Crystal record: RbBiO2 (R-3m)

The starting structure is that of SrO (Fm-3m), with Sr replaced by equal parts of Rb and Bi in one ordered arrangement.

How was it computed?
The geometry is from PBE (Quantum ESPRESSO, 45 Ry cutoff) under symmetry constraints. Single-point runs followed with G0W0@PBE (VASP). Values from the machine-learned potential MACE-MPA-0 follow a separate relaxation.

Computing times, on virtual CPUs of a shared server
Method | k-points | One run
PBE (Quantum ESPRESSO) | 10×10×10 | 2 min on 1 CPU
mBJ (VASP) | 10×10×10 | not given
PBE0@PBE (GPAW) | 5×5×5 | not given
G0W0@PBE (VASP) | 4×4×4 | not given
MACE-MPA-0 | n/a | under 1 s on 1 CPU
One run is the wall time to compute the 4-atom cell from scratch, at fixed geometry with those k-points, plus any analysis of its bands, orbitals and charges, which differs between methods.

A machine-learned potential finds that this structure, once disturbed, distorts and gains at least 49 meV per atom. The G0W0@PBE gap is rough, as its k-mesh is coarse. Spin-orbit coupling is left out of the properties listed below, though the crystal holds Bi.

Where are the atoms?
data_RbBiO2
_symmetry_space_group_name_H-M 'R-3m'
_symmetry_Int_Tables_number 166
_cell_length_a 3.661
_cell_length_b 3.661
_cell_length_c 19.784
_cell_angle_alpha 90
_cell_angle_beta 90
_cell_angle_gamma 120
loop_
_atom_site_label
_atom_site_fract_x
_atom_site_fract_y
_atom_site_fract_z
O1 0 0 0.2692
Rb1 0 0 0.5
Bi1 0 0 0

What does the calculation predict?
Property | PBE | G0W0@PBE | MACE-MPA-0
Band gap (eV) | 0.86 | 1.45 | n/a
Formation energy (eV/atom) | −1.234 | n/a | −1.409
Volume per atom (Å³) | 19.13 | n/a | 19.30
Bulk modulus (GPa) | n/a | n/a | 65

In PBE the gap is indirect; the valence edge is mainly O p; the conduction edge is mainly Bi p. The hybrid PBE0@PBE in the program GPAW disagrees on the band gap, giving 2.45 eV.

What has been measured?
A sample of this composition has been made, with a cell that fits C2/c (Zoche et al., 1998).

What is known of its stability?
At 0 K, PBE finds it unstable, with imaginary vibration at the zone centre (down to 76i cm⁻¹), though local-orbital PBE+D3(BJ) in the program CP2K finds no imaginary vibration at the zone centre.